Relaxed structures: Sn4S3SeTe4

In Sn4S3SeTe4, one Sn atom in 12 (site 1 of 4) was replaced by Al, V or Bi. All runs used one cell of 36 atoms, in which the atoms and the lattice relaxed.

Sn4S3SeTe4 (P3m1), relaxed in r2SCAN+D3(BJ):
{"group": "P3m1", "cell": {"a": 3.912, "c": 25.246}, "sites": [["S", "1a", 0, 0, 0.2528], ["S", "1b", "1/3", "2/3", 0.6232], ["S", "1c", "2/3", "1/3", 0.8676], ["Se", "1a", 0, 0, 0.5107], ["Sn", "1b", "1/3", "2/3", 0.4491], ["Sn", "1b", "1/3", "2/3", 0.9234], ["Sn", "1c", "2/3", "1/3", 0.1969], ["Sn", "1c", "2/3", "1/3", 0.6787], ["Te", "1a", 0, 0, 0.7502], ["Te", "1a", 0, 0, 0.9948], ["Te", "1b", "1/3", "2/3", 0.1257], ["Te", "1c", "2/3", "1/3", 0.3769]]}

Sn4S3SeTe4 (P3m1), relaxed in rVV10:
{"group": "P3m1", "cell": {"a": 3.999, "c": 24.649}, "sites": [["S", "1a", 0, 0, 0.2554], ["S", "1b", "1/3", "2/3", 0.62], ["S", "1c", "2/3", "1/3", 0.8634], ["Se", "1a", 0, 0, 0.5156], ["Sn", "1b", "1/3", "2/3", 0.4506], ["Sn", "1b", "1/3", "2/3", 0.9222], ["Sn", "1c", "2/3", "1/3", 0.1967], ["Sn", "1c", "2/3", "1/3", 0.6783], ["Te", "1a", 0, 0, 0.0002], ["Te", "1a", 0, 0, 0.7553], ["Te", "1b", "1/3", "2/3", 0.119], ["Te", "1c", "2/3", "1/3", 0.3734]]}

Sn4S3SeTe4 (P3m1), relaxed in r2SCAN+D3(BJ)-ATM:
{"group": "P3m1", "cell": {"a": 3.914, "c": 25.43}, "sites": [["S", "1a", 0, 0, 0.2522], ["S", "1b", "1/3", "2/3", 0.6237], ["S", "1c", "2/3", "1/3", 0.8681], ["Se", "1a", 0, 0, 0.5101], ["Sn", "1b", "1/3", "2/3", 0.449], ["Sn", "1b", "1/3", "2/3", 0.9236], ["Sn", "1c", "2/3", "1/3", 0.1968], ["Sn", "1c", "2/3", "1/3", 0.6788], ["Te", "1a", 0, 0, 0.7499], ["Te", "1a", 0, 0, 0.9943], ["Te", "1b", "1/3", "2/3", 0.126], ["Te", "1c", "2/3", "1/3", 0.3773]]}

Sn4S3SeTe4 (P3m1), relaxed in HSE06+D3(BJ):
{"group": "P3m1", "cell": {"a": 3.86, "c": 24.132}, "sites": [["S", "1a", 0, 0, 0.2536], ["S", "1b", "1/3", "2/3", 0.6226], ["S", "1c", "2/3", "1/3", 0.866], ["Se", "1a", 0, 0, 0.5125], ["Sn", "1b", "1/3", "2/3", 0.4485], ["Sn", "1b", "1/3", "2/3", 0.9238], ["Sn", "1c", "2/3", "1/3", 0.1956], ["Sn", "1c", "2/3", "1/3", 0.68], ["Te", "1a", 0, 0, 0.7541], ["Te", "1a", 0, 0, 0.998], ["Te", "1b", "1/3", "2/3", 0.1216], ["Te", "1c", "2/3", "1/3", 0.3739]]}

Al substituting for Sn (site 1 of 4) in Sn4S3SeTe4 (P3m1), 1 in 12, relaxed in r2SCAN+D3(BJ):
{"group": "P31m", "cell": {"a": 6.694, "c": 25.531}, "sites": [["Al", "1a", 0, 0, 0.6693], ["S", "1a", 0, 0, 0.8689], ["S", "2b", "1/3", "2/3", 0.8681], ["S", "3c", 0, 0.3334, 0.2531], ["S", "3c", 0, 0.677, 0.6248], ["Se", "3c", 0, 0.3333, 0.5107], ["Sn", "1a", 0, 0, 0.1975], ["Sn", "2b", "1/3", "2/3", 0.1974], ["Sn", "2b", "1/3", "2/3", 0.6783], ["Sn", "3c", 0, 0.6659, 0.9238], ["Sn", "3c", 0, 0.6668, 0.4496], ["Te", "1a", 0, 0, 0.3769], ["Te", "2b", "1/3", "2/3", 0.3769], ["Te", "3c", 0, 0.3059, 0.7484], ["Te", "3c", 0, 0.3333, 0.9957], ["Te", "3c", 0, 0.6667, 0.126]]}

Al substituting for Sn (site 1 of 4) in Sn4S3SeTe4 (P3m1), 1 in 12, relaxed in rVV10:
{"group": "P31m", "cell": {"a": 6.833, "c": 25.519}, "sites": [["Al", "1a", 0, 0, 0.6552], ["S", "1a", 0, 0, 0.8742], ["S", "2b", "1/3", "2/3", 0.8693], ["S", "3c", 0, 0.3332, 0.2553], ["S", "3c", 0, 0.6814, 0.62], ["Se", "3c", 0, 0.3334, 0.5099], ["Sn", "1a", 0, 0, 0.1981], ["Sn", "2b", "1/3", "2/3", 0.1982], ["Sn", "2b", "1/3", "2/3", 0.6753], ["Sn", "3c", 0, 0.6634, 0.9278], ["Sn", "3c", 0, 0.6666, 0.447], ["Te", "1a", 0, 0, 0.3714], ["Te", "2b", "1/3", "2/3", 0.3712], ["Te", "3c", 0, 0.2615, 0.7546], ["Te", "3c", 0, 0.3326, 0.0042], ["Te", "3c", 0, 0.6671, 0.1222]]}

Al substituting for Sn (site 1 of 4) in Sn4S3SeTe4 (P3m1), 1 in 12, relaxed in r2SCAN+D3(BJ)-ATM:
{"group": "P31m", "cell": {"a": 6.701, "c": 25.711}, "sites": [["Al", "1a", 0, 0, 0.6694], ["S", "1a", 0, 0, 0.8693], ["S", "2b", "1/3", "2/3", 0.8685], ["S", "3c", 0, 0.3334, 0.2527], ["S", "3c", 0, 0.6769, 0.6252], ["Se", "3c", 0, 0.3333, 0.5102], ["Sn", "1a", 0, 0, 0.1974], ["Sn", "2b", "1/3", "2/3", 0.1974], ["Sn", "2b", "1/3", "2/3", 0.6784], ["Sn", "3c", 0, 0.6659, 0.9238], ["Sn", "3c", 0, 0.6668, 0.4495], ["Te", "1a", 0, 0, 0.3773], ["Te", "2b", "1/3", "2/3", 0.3773], ["Te", "3c", 0, 0.3058, 0.7481], ["Te", "3c", 0, 0.3332, 0.9952], ["Te", "3c", 0, 0.6668, 0.1265]]}

Al substituting for Sn (site 1 of 4) in Sn4S3SeTe4 (P3m1), 1 in 12, relaxed in HSE06+D3(BJ):
{"group": "P31m", "cell": {"a": 6.604, "c": 24.406}, "sites": [["Al", "1a", 0, 0, 0.6716], ["S", "1a", 0, 0, 0.8678], ["S", "2b", "1/3", "2/3", 0.8666], ["S", "3c", 0, 0.3334, 0.2537], ["S", "3c", 0, 0.6769, 0.6242], ["Se", "3c", 0, 0.3334, 0.5125], ["Sn", "1a", 0, 0, 0.1958], ["Sn", "2b", "1/3", "2/3", 0.1958], ["Sn", "2b", "1/3", "2/3", 0.6794], ["Sn", "3c", 0, 0.6654, 0.9244], ["Sn", "3c", 0, 0.6667, 0.4489], ["Te", "1a", 0, 0, 0.3736], ["Te", "2b", "1/3", "2/3", 0.3735], ["Te", "3c", 0, 0.309, 0.7523], ["Te", "3c", 0, 0.3331, 0.9991], ["Te", "3c", 0, 0.6668, 0.1217]]}

V substituting for Sn (site 1 of 4) in Sn4S3SeTe4 (P3m1), 1 in 12, relaxed in r2SCAN+D3(BJ):
{"group": "P31m", "cell": {"a": 6.75, "c": 25.177}, "sites": [["S", "1a", 0, 0, 0.1329], ["S", "2b", "1/3", "2/3", 0.1341], ["S", "3c", 0, 0.3032, 0.3736], ["S", "3c", 0, 0.6667, 0.7464], ["Se", "3c", 0, 0.6654, 0.4869], ["Sn", "1a", 0, 0, 0.8025], ["Sn", "2b", "1/3", "2/3", 0.3192], ["Sn", "2b", "1/3", "2/3", 0.8025], ["Sn", "3c", 0, 0.3339, 0.5488], ["Sn", "3c", 0, 0.3345, 0.0777], ["Te", "1a", 0, 0, 0.6212], ["Te", "2b", "1/3", "2/3", 0.6217], ["Te", "3c", 0, 0.3333, 0.8742], ["Te", "3c", 0, 0.6668, 0.0059], ["Te", "3c", 0, 0.7089, 0.2542], ["V", "1a", 0, 0, 0.3351]]}

V substituting for Sn (site 1 of 4) in Sn4S3SeTe4 (P3m1), 1 in 12, relaxed in rVV10:
{"group": "P31m", "cell": {"a": 6.896, "c": 24.792}, "sites": [["S", "1a", 0, 0, 0.8659], ["S", "2b", "1/3", "2/3", 0.8634], ["S", "3c", 0, 0.333, 0.2556], ["S", "3c", 0, 0.7047, 0.6247], ["Se", "3c", 0, 0.3353, 0.5154], ["Sn", "1a", 0, 0, 0.197], ["Sn", "2b", "1/3", "2/3", 0.1973], ["Sn", "2b", "1/3", "2/3", 0.6819], ["Sn", "3c", 0, 0.6639, 0.9223], ["Sn", "3c", 0, 0.6659, 0.4508], ["Te", "1a", 0, 0, 0.3742], ["Te", "2b", "1/3", "2/3", 0.3735], ["Te", "3c", 0, 0.2881, 0.7498], ["Te", "3c", 0, 0.3327, 0.0005], ["Te", "3c", 0, 0.6666, 0.1197], ["V", "1a", 0, 0, 0.6644]]}

V substituting for Sn (site 1 of 4) in Sn4S3SeTe4 (P3m1), 1 in 12, relaxed in r2SCAN+D3(BJ)-ATM:
{"group": "P31m", "cell": {"a": 6.757, "c": 25.351}, "sites": [["S", "1a", 0, 0, 0.1325], ["S", "2b", "1/3", "2/3", 0.1335], ["S", "3c", 0, 0.3031, 0.3734], ["S", "3c", 0, 0.6667, 0.7468], ["Se", "3c", 0, 0.6655, 0.4874], ["Sn", "1a", 0, 0, 0.8026], ["Sn", "2b", "1/3", "2/3", 0.3192], ["Sn", "2b", "1/3", "2/3", 0.8025], ["Sn", "3c", 0, 0.3339, 0.5489], ["Sn", "3c", 0, 0.3344, 0.0776], ["Te", "1a", 0, 0, 0.6207], ["Te", "2b", "1/3", "2/3", 0.6212], ["Te", "3c", 0, 0.3333, 0.8737], ["Te", "3c", 0, 0.6668, 0.0063], ["Te", "3c", 0, 0.7093, 0.2546], ["V", "1a", 0, 0, 0.3351]]}

V substituting for Sn (site 1 of 4) in Sn4S3SeTe4 (P3m1), 1 in 12, relaxed in HSE06+D3(BJ):
{"group": "P31m", "cell": {"a": 6.66, "c": 24.064}, "sites": [["S", "1a", 0, 0, 0.1338], ["S", "2b", "1/3", "2/3", 0.1357], ["S", "3c", 0, 0.3026, 0.3742], ["S", "3c", 0, 0.6667, 0.7458], ["Se", "3c", 0, 0.6649, 0.485], ["Sn", "1a", 0, 0, 0.8041], ["Sn", "2b", "1/3", "2/3", 0.3177], ["Sn", "2b", "1/3", "2/3", 0.8041], ["Sn", "3c", 0, 0.3341, 0.5494], ["Sn", "3c", 0, 0.3352, 0.0771], ["Te", "1a", 0, 0, 0.6243], ["Te", "2b", "1/3", "2/3", 0.6249], ["Te", "3c", 0, 0.3331, 0.8787], ["Te", "3c", 0, 0.6669, 0.0023], ["Te", "3c", 0, 0.7087, 0.2507], ["V", "1a", 0, 0, 0.3338]]}

Bi substituting for Sn (site 1 of 4) in Sn4S3SeTe4 (P3m1), 1 in 12, relaxed in r2SCAN+D3(BJ):
{"group": "P31m", "cell": {"a": 6.781, "c": 25.525}, "sites": [["Bi", "1a", 0, 0, 0.3311], ["S", "1a", 0, 0, 0.1288], ["S", "2b", "1/3", "2/3", 0.1293], ["S", "3c", 0, 0.3895, 0.3763], ["S", "3c", 0, 0.6663, 0.7482], ["Se", "3c", 0, 0.669, 0.4929], ["Sn", "1a", 0, 0, 0.8033], ["Sn", "2b", "1/3", "2/3", 0.3193], ["Sn", "2b", "1/3", "2/3", 0.8034], ["Sn", "3c", 0, 0.3317, 0.5536], ["Sn", "3c", 0, 0.3335, 0.0741], ["Te", "1a", 0, 0, 0.6263], ["Te", "2b", "1/3", "2/3", 0.625], ["Te", "3c", 0, 0.3331, 0.8738], ["Te", "3c", 0, 0.6665, 0.0033], ["Te", "3c", 0, 0.6805, 0.2467]]}

Bi substituting for Sn (site 1 of 4) in Sn4S3SeTe4 (P3m1), 1 in 12, relaxed in rVV10:
{"group": "P31m", "cell": {"a": 6.93, "c": 24.954}, "sites": [["Bi", "1a", 0, 0, 0.6694], ["S", "1a", 0, 0, 0.8678], ["S", "2b", "1/3", "2/3", 0.8668], ["S", "3c", 0, 0.3345, 0.2543], ["S", "3c", 0, 0.6146, 0.6216], ["Se", "3c", 0, 0.3301, 0.511], ["Sn", "1a", 0, 0, 0.1965], ["Sn", "2b", "1/3", "2/3", 0.1962], ["Sn", "2b", "1/3", "2/3", 0.6811], ["Sn", "3c", 0, 0.6659, 0.9249], ["Sn", "3c", 0, 0.6689, 0.4471], ["Te", "1a", 0, 0, 0.3692], ["Te", "2b", "1/3", "2/3", 0.3712], ["Te", "3c", 0, 0.3186, 0.7578], ["Te", "3c", 0, 0.3338, 0.0024], ["Te", "3c", 0, 0.6676, 0.1197]]}

Bi substituting for Sn (site 1 of 4) in Sn4S3SeTe4 (P3m1), 1 in 12, relaxed in r2SCAN+D3(BJ)-ATM:
{"group": "P31m", "cell": {"a": 6.787, "c": 25.72}, "sites": [["Bi", "1a", 0, 0, 0.3309], ["S", "1a", 0, 0, 0.1281], ["S", "2b", "1/3", "2/3", 0.1286], ["S", "3c", 0, 0.3898, 0.3757], ["S", "3c", 0, 0.6664, 0.7487], ["Se", "3c", 0, 0.6688, 0.4936], ["Sn", "1a", 0, 0, 0.8034], ["Sn", "2b", "1/3", "2/3", 0.3193], ["Sn", "2b", "1/3", "2/3", 0.8035], ["Sn", "3c", 0, 0.3318, 0.5538], ["Sn", "3c", 0, 0.3335, 0.0739], ["Te", "1a", 0, 0, 0.6259], ["Te", "2b", "1/3", "2/3", 0.6247], ["Te", "3c", 0, 0.3331, 0.8734], ["Te", "3c", 0, 0.6665, 0.0037], ["Te", "3c", 0, 0.681, 0.247]]}

Bi substituting for Sn (site 1 of 4) in Sn4S3SeTe4 (P3m1), 1 in 12, relaxed in HSE06+D3(BJ):
{"group": "P31m", "cell": {"a": 6.683, "c": 24.441}, "sites": [["Bi", "1a", 0, 0, 0.6691], ["S", "1a", 0, 0, 0.8705], ["S", "2b", "1/3", "2/3", 0.8695], ["S", "3c", 0, 0.334, 0.2522], ["S", "3c", 0, 0.6107, 0.6228], ["Se", "3c", 0, 0.3303, 0.5089], ["Sn", "1a", 0, 0, 0.1952], ["Sn", "2b", "1/3", "2/3", 0.1949], ["Sn", "2b", "1/3", "2/3", 0.6823], ["Sn", "3c", 0, 0.6661, 0.9267], ["Sn", "3c", 0, 0.6687, 0.4459], ["Te", "1a", 0, 0, 0.3701], ["Te", "2b", "1/3", "2/3", 0.3719], ["Te", "3c", 0, 0.3186, 0.7573], ["Te", "3c", 0, 0.3335, 0.0003], ["Te", "3c", 0, 0.6672, 0.1218]]}
